Cr2NbN3 (Immm)

This crystal was built from Ti2NbN3 (Pmmm; itself made from TiN by substitution) by rearranging the Ti and Nb atoms into a pattern of space group Immm, then replacing Ti by Cr.

The geometry is from PBEsol (VASP, 520 eV cutoff) under symmetry constraints. Single-point runs followed with LAK (VASP). Values from the machine-learned potential MACE-MPA-0 follow a separate relaxation.

Computing times, on virtual CPUs of a shared Intel Xeon server
Method | k-points | One run
PBEsol (VASP) | 13×13×13 | 7.2 min on 2 CPUs
LAK (VASP) | 13×13×13 | 14 min on 2 CPUs
MACE-MPA-0 | n/a | under 1 s on 1 CPU
One run is the wall time to compute the 6-atom cell from scratch, at fixed geometry with those k-points, plus any analysis of its bands, orbitals and charges, which differs between methods.

A machine-learned potential finds that this structure, once disturbed, distorts and gains at least 10 meV per atom. The density of states is a broadened average over interpolated bands, and can be 20% or more from the value at the Fermi level itself. Bulk Cr2NbN3 was computed with parallel spins. At its relaxed geometry under PBEsol, the lower of two antiparallel starts ends about 95 meV per magnetic atom higher, and no other order was tried.

Formation energy (eV/atom): PBEsol gives −0.798, MACE-MPA-0 gives −0.569
Spin moment per atom (μB): PBEsol gives 0.73, LAK gives 0.74
Volume per atom (Å³): PBEsol gives 9.21, MACE-MPA-0 gives 9.46
Bulk modulus (GPa): MACE-MPA-0 gives 229
Density of states at E_F (states/eV per atom): PBEsol gives 0.34, LAK gives 0.24

It has no band gap in PBEsol, and the states at the Fermi level are mainly Cr d. Local-orbital vdW-DF-cx in the program SIESTA disagrees on the formation energy, giving −1.017 eV/atom.

At 0 K, MACE-MPA-0 finds it unstable, with imaginary vibration at the zone centre (down to 64i cm⁻¹).

The crystal is orthorhombic (Immm). Its primitive cell in fractional coordinates:
a, b, c = 3.01, 4.191, 5.082 Å; α, β, γ = 114.35°, 107.23°, 90°
N 0.6669 0.1669 0.3338
N 0.347 0.847 0.6939
N 0.9869 0.4869 0.9738
Cr 0.335 0.335 0.67
Cr 0.9988 0.9988 0.9977
Nb 0.6669 0.6669 0.3338